Crystal record: KNiZrF7 (Cmcm)

The starting structure is that of RbCdZrF7 (Cmcm), with Cd replaced by Ni, and Rb replaced by K.

VASP relaxed the atoms and the lattice in PBE+U, with PBE PAW potentials (F, K_sv, Ni_pv, Zr_sv), a 520 eV cutoff, Gaussian smearing of 0.05 eV, U = 6.2 eV on Ni d and 4×4×3 k-points along the computed cell's own vectors. r2SCAN was run once at that geometry, with no U, from the same starting spins. The spins are collinear and spin–orbit coupling is left out, so no moment has an orbital part. An atom's moment is the part within a sphere round it, so the atoms' moments needn't add up to the cell's. In a test, such moments on V to Ni lay typically 0.2 to 0.4 μB from measured ordered moments. In a test, a search of spin orders like the one below ended with antiparallel spins for three in four known antiferromagnets, and with parallel ones for seven in eight ferromagnets.

Computing times, on virtual CPUs of a shared server
Method | k-points | Work | Runs | Total CPU time
PBE+U (VASP) | 4×4×3 | 1 cell of 20 atoms, relaxed | 4 | 90 min
r2SCAN (VASP) | 4×4×3 | 1 cell of 20 atoms, fixed geometry | 1 | 60 min
A total includes any relaxation, mostly from another method's geometry, and further runs for band edges, spin states, other properties or references, whose cells and meshes can differ.

A machine-learned potential finds that the relaxed structure, once disturbed, distorts and gains about 22 meV per atom or more. The PBE+U formation energy is against the pure elements, each relaxed by the same method but with no U on Ni. It includes the fitted corrections of Wang et al. (2021) that the Materials Project uses: −0.462 eV for each F and −2.541 eV for each Ni. In a test on known compounds, such values lay typically 0.05 eV per atom from measured enthalpies, and over 0.18 in one case of ten. It doesn't show whether the crystal is stable against other compounds.

The crystal is orthorhombic (Cmcm). Its 20-atom cell in fractional coordinates:
a, b, c = 6.458, 6.458, 8.062 Å; α, β, γ = 90°, 90°, 119.02°
F 0.8065 0.1935 0.9972
F 0.169 0.4385 0.25
F 0.5615 0.831 0.25
F 0.5298 0.8458 0.75
F 0.1542 0.4702 0.75
F 0.8065 0.1935 0.5028
F 0.4385 0.169 0.75
F 0.8458 0.5298 0.25
F 0.4702 0.1542 0.25
F 0.0008 0.9992 0.25
F 0.1935 0.8065 0.4972
F 0.1935 0.8065 0.0028
F 0.9992 0.0008 0.75
F 0.831 0.5615 0.75
K 0.5 0.5 0.5
K 0.5 0.5 0
Ni 0.8184 0.1816 0.75
Ni 0.1816 0.8184 0.25
Zr 0.8148 0.1852 0.25
Zr 0.1852 0.8148 0.75

Spin moments in μB, in the same order of atoms:
PBE+U: 0.02 0.00 0.00 0.02 0.02 0.02 0.00 0.02 0.02 0.02 0.02 0.02 0.02 0.00 0.00 0.00 1.86 1.86 0.01 0.01
r2SCAN: 0.03 0.01 0.01 0.03 0.03 0.03 0.01 0.03 0.03 0.03 0.03 0.03 0.03 0.01 0.00 0.00 1.79 1.79 0.01 0.01

Property | Method and value
Net spin moment of the 20-atom cell | PBE+U gives 4.00 μB, r2SCAN gives 4.00 μB
Formation energy | PBE+U gives −3.398 eV/atom
Volume | PBE+U gives 14.70 Å³ per atom

In PBE+U the state given has parallel spins, and a gap at the computed k-points. Its spins started with sizes of 3 μB on Ni. The crystal was first relaxed from a start with parallel spins, and one other pattern of signs was then tried at that geometry. The first state is the one given. The other had antiparallel spins that cancel, and lay within 1 meV per atom of Ni of it, above or below. So small a difference leaves the true order open. The relaxation kept the symmetry of the atoms and their starting spins. Any distortions of under 0.02 Å were then averaged out.